Relaxed structures: TiBr4

The amount of S in TiBr4 was varied, by putting it in place of one Br atom (1-fold site) in cells of 30, 20 and 10 atoms. In each cell the atoms and the lattice relaxed.

TiBr4 (C2/c), relaxed in PBE+D3(BJ) (VASP):
{"group": "C2/c", "cell": {"a": 12.258, "b": 7.527, "c": 6.297, "beta": 90.55}, "sites": [["Br", "8f", 0.1156, 0.3887, 0.4261], ["Br", "8f", 0.1251, 0.1359, 0.8996], ["Ti", "4e", 0, 0.3377, 0.75]]}

S substituting for Br (1-fold site) in TiBr4 (C2/c), 4.17% S, spin-polarized, relaxed in PBE+D3(BJ) (VASP):
30
Lattice="-5.915 3.7406 -6.2624 6.1974 3.7913 -6.3354 0.095 -7.5653 -6.3191" pbc="T T T"
Br 1.957 -1.166 -16.356
Br -1.229 1.03 -15.141
Ti 0.304 2.537 -14.2
Br -4.477 -2.898 -13.306
Br 1.793 0.995 -13.238
Br 1.688 -2.967 -13.083
Br 4.858 -0.759 -12.145
Br -1.131 2.917 -12.141
Br -1.345 -1.143 -12.047
Ti 0.24 -2.61 -11.081
Ti 0.282 4.928 -11.018
Br 1.64 -1.011 -10.093
Br 1.6 -4.575 -9.925
Br -4.446 -0.876 -9.881
Br 1.656 2.875 -9.897
Br -1.325 -2.989 -9.062
Br 4.841 0.888 -9.01
Br -1.188 4.569 -8.994
Br -1.31 0.974 -8.853
Ti 0.037 -4.918 -7.906
Ti 0.179 2.504 -7.882
Br 1.704 1.013 -6.903
Br 1.538 -2.904 -6.743
Br -4.481 0.784 -6.722
Br -1.272 2.878 -5.863
Br -1.422 -0.974 -5.658
Br 4.721 2.775 -5.662
Ti 0.075 -2.523 -4.735
Br 1.598 -1.02 -3.755
S -1.423 1.164 -2.457

S substituting for Br (1-fold site) in TiBr4 (C2/c), 6.25% S, spin-polarized, relaxed in PBE+D3(BJ) (VASP):
20
Lattice="-0.0354 -7.6079 0.0096 -5.8054 -3.8259 -6.2085 6.1846 3.8419 -6.4172" pbc="T T T"
Ti 0.402 -2.631 -11.029
Br 2.011 -1.191 -9.974
Br 1.704 -4.712 -9.902
Br -1.1 -2.959 -9.004
Br -1.264 -6.576 -8.844
Ti 0.214 -5.035 -7.877
Br -4.543 -10.504 -6.986
Br 1.719 -6.539 -6.881
Br 1.63 -2.962 -6.749
Br -4.351 -6.803 -6.623
Br -1.264 -4.65 -5.878
Br 4.73 -0.734 -5.924
Br -1.405 -1.107 -5.743
Br 4.791 2.857 -5.692
Ti 0.153 -2.584 -4.765
Br 1.565 -0.981 -3.801
Br 1.477 -4.583 -3.616
Br -1.383 -2.902 -2.72
S -1.523 -6.385 -2.51
Ti -0.123 -4.938 -1.643

S substituting for Br (1-fold site) in TiBr4 (C2/c), 12.5% S, spin-polarized, relaxed in PBE+D3(BJ) (VASP):
10
Lattice="-0.3031 -0.128 6.3351 5.8008 -3.8184 -0.1358 5.8494 3.896 -0.2885" pbc="T T T"
Br 4.301 -0.656 0.208
Br 4.578 2.907 0.545
Ti 5.879 1.107 1.345
Br 7.51 2.571 2.442
Br 7.026 -0.974 2.473
Br 4.337 0.949 3.408
S 3.937 -2.626 3.584
Ti 5.383 -1.229 4.442
Br 6.73 -2.96 5.379
Br 7.055 0.659 5.728
